Relaxed structures: LiSbTe2

Films of LiSbTe2 with (10-10) faces were cut to different thicknesses. Each has the bulk's composition, and bare surfaces. Indices refer to the conventional cell of the ordered crystal (P-3m1). The in-plane lattice was held at the bulk's, and all atoms relaxed.

The (10-10) surface of LiSbTe2 (P-3m1), 3.7 Å film, relaxed in PBEsol (VASP):
4
Lattice="4.2648 0 0 0 6.969 0 0 0 15.4623" pbc="T T F"
Te 0 1.683 6.71
Li 2.132 0 7.731
Sb 2.132 3.485 7.731
Te 0 5.286 8.752

The (10-10) surface of LiSbTe2 (P-3m1), 7.4 Å film, relaxed in PBEsol (VASP):
8
Lattice="4.2648 0 0 0 6.969 0 0 0 19.1557" pbc="T T F"
Te 0 1.234 6.549
Sb 2.132 2.944 7.631
Li 2.132 6.806 8.262
Te 0 5.1 8.923
Te 2.132 1.869 10.233
Li 0 0.163 10.894
Sb 0 4.025 11.524
Te 2.132 5.735 12.607

The (10-10) surface of LiSbTe2 (P-3m1), 11.1 Å film, relaxed in PBEsol (VASP):
12
Lattice="4.2648 0 0 0 6.969 0 0 0 22.8492" pbc="T T F"
Te 0 1.452 6.528
Sb 2.132 3.08 7.748
Li 2.132 6.788 7.95
Te 0 5.208 8.971
Te 2.132 1.641 10.242
Li 0 0 11.425
Sb 0 3.485 11.425
Te 2.132 5.328 12.607
Te 0 1.761 13.878
Li 2.132 0.181 14.9
Sb 2.132 3.889 15.101
Te 0 5.517 16.322

The (10-10) surface of LiSbTe2 (P-3m1), 14.8 Å film, relaxed in PBEsol (VASP):
16
Lattice="4.2648 0 0 0 6.969 0 0 0 26.5426" pbc="T T F"
Te 0 1.369 6.567
Sb 2.132 3.022 7.739
Li 2.132 6.812 8.116
Te 0 5.171 8.943
Te 2.132 1.754 10.3
Li 0 0.011 11.191
Sb 0 3.706 11.462
Te 2.132 5.456 12.708
Te 0 1.513 13.834
Sb 2.132 3.263 15.081
Li 2.132 6.958 15.351
Te 0 5.215 16.243
Te 2.132 1.798 17.599
Li 0 0.157 18.426
Sb 0 3.947 18.804
Te 2.132 5.6 19.976
